Computed properties of TaMoAs2 (P-3m1)

This crystal was modelled from TaMoN2 (P-3m1; itself made from MoN by substitution) by replacing N by As.

Structure relaxed by PBE in the program Quantum ESPRESSO. Relaxed separately: the machine-learned potential MACE-MPA-0 and LDA (VASP).

Computing times, on virtual CPUs of a shared server
Method | k-points | One run
PBE (Quantum ESPRESSO) | 13×13×6 | 2.8 min on 6 CPUs
LDA (VASP) | 13×13×6 | not given
r2SCAN (VASP) | 13×13×6 | not given
MACE-MPA-0 | n/a | under 1 s on 1 CPU
One run is the wall time to compute the 4-atom cell from scratch, at fixed geometry with those k-points, plus any analysis of its bands, orbitals and charges, which differs between methods.

The density of states is a broadened average over interpolated bands, and can be 20% or more from the value at the Fermi level itself. The Fermi velocity is from interpolated bands, which at times puts it 10 to 20% too low.

{"space_group": "P-3m1 (No. 164)", "abc_angstrom": [3.361, 3.361, 6.925], "angles": [90, 90, 120], "sites": [["As", "2d", 0.6667, 0.3333, 0.2446], ["Mo", "1a", 0, 0, 0], ["Ta", "1b", 0, 0, 0.5]]}

Formation energy (eV/atom): PBE gives −0.314, MACE-MPA-0 gives −0.295, LDA gives −0.396
Volume per atom (Å³): PBE gives 16.93, MACE-MPA-0 gives 16.65, LDA gives 16.16
Bulk modulus (GPa): MACE-MPA-0 gives 181
Density of states at E_F (states/eV per atom): PBE gives 0.43, LDA gives 0.40
Mean Fermi velocity (10⁵ m/s): PBE gives 4.5, LDA gives 4.7

It has no band gap in PBE, and the states at the Fermi level are mainly Mo d and Ta d.

At 0 K, MACE-MPA-0 finds it unstable, with imaginary vibration in a supercell of 16 atoms (down to 45i cm⁻¹).